Relaxed structures: FePt2

Films of FePt2 were cut with (001), (110) or (101) faces. Each has the bulk's composition, and bare surfaces. Indices refer to the conventional cell of the ordered crystal (I4/mmm). On the cubic axes of the simpler crystal in which Fe and Pt aren't told apart, (001) is of the type {100}, (110) is of the type {100} and (101) is of the type {331}. The in-plane lattice was held at the bulk's, and all atoms relaxed.

FePt2 (I4/mmm), spin-polarized, relaxed in PBEsol:
{"group": "I4/mmm", "cell": {"a": 2.722, "c": 11.302}, "sites": [["Fe", "2a", 0, 0, 0], ["Pt", "4e", 0, 0, 0.3426]]}

FePt2 (I4/mmm), spin-polarized, relaxed in r2SCAN:
{"group": "I4/mmm", "cell": {"a": 2.753, "c": 11.386}, "sites": [["Fe", "2a", 0, 0, 0], ["Pt", "4e", 0, 0, 0.3427]]}

The (110) surface of FePt2 (I4/mmm), 9.6 Å film, spin-polarized, relaxed in PBEsol:
15
Lattice="3.8506 0 0 -1.9253 5.6515 0 0 0 20.6958" pbc="T T F"
Pt 0 1.801 6.541
Pt 1.925 3.851 6.541
Fe 1.925 0 6.582
Fe 0 0 8.402
Pt 1.925 1.777 8.432
Pt 0 3.874 8.432
Fe 1.925 0 10.348
Pt 0 1.762 10.348
Pt 1.925 3.889 10.348
Fe 0 0 12.293
Pt 1.925 1.777 12.264
Pt 0 3.874 12.264
Fe 1.925 0 14.114
Pt 0 1.801 14.155
Pt 1.925 3.851 14.155

The (110) surface of FePt2 (I4/mmm), 9.6 Å film, spin-polarized, relaxed in r2SCAN:
15
Lattice="3.8931 0 0 -1.9465 5.6929 0 0 0 20.6958" pbc="T T F"
Fe 1.947 0 6.536
Pt 0 1.806 6.502
Pt 1.947 3.887 6.502
Fe 0 0 8.386
Pt 1.947 1.794 8.411
Pt 0 3.899 8.411
Fe 1.947 0 10.348
Pt 0 1.773 10.348
Pt 1.947 3.92 10.348
Fe 0 0 12.31
Pt 1.947 1.794 12.284
Pt 0 3.899 12.284
Fe 1.947 0 14.16
Pt 0 1.806 14.193
Pt 1.947 3.887 14.193

The (101) surface of FePt2 (I4/mmm), 13.2 Å film, spin-polarized, relaxed in PBEsol:
15
Lattice="2.7228 0 0 -1.3614 5.8132 0 0 0 25.3941" pbc="T T F"
Pt 1.361 1.329 6.619
Fe 1.361 5.165 7.523
Pt 0 3.127 8.199
Pt 1.361 0.783 9.216
Fe 1.361 4.496 10.021
Pt 0 2.493 10.971
Pt 1.361 0.123 11.785
Fe 1.361 3.902 12.697
Pt 0 1.867 13.609
Pt 0 5.311 14.423
Fe 1.361 3.308 15.373
Pt 0 1.208 16.178
Pt 0 4.677 17.196
Fe 1.361 2.639 17.871
Pt 0 0.662 18.775

The (101) surface of FePt2 (I4/mmm), 13.2 Å film, spin-polarized, relaxed in r2SCAN:
15
Lattice="2.7528 0 0 -1.3764 5.8569 0 0 0 25.3941" pbc="T T F"
Pt 1.376 1.278 6.563
Fe 1.376 5.17 7.5
Pt 0 3.119 8.135
Pt 1.376 0.793 9.189
Fe 1.376 4.527 9.964
Pt 0 2.515 10.959
Pt 1.376 0.118 11.773
Fe 1.376 3.931 12.697
Pt 0 1.887 13.621
Pt 0 5.347 14.435
Fe 1.376 3.335 15.43
Pt 0 1.213 16.205
Pt 0 4.743 17.259
Fe 1.376 2.692 17.894
Pt 0 0.727 18.831
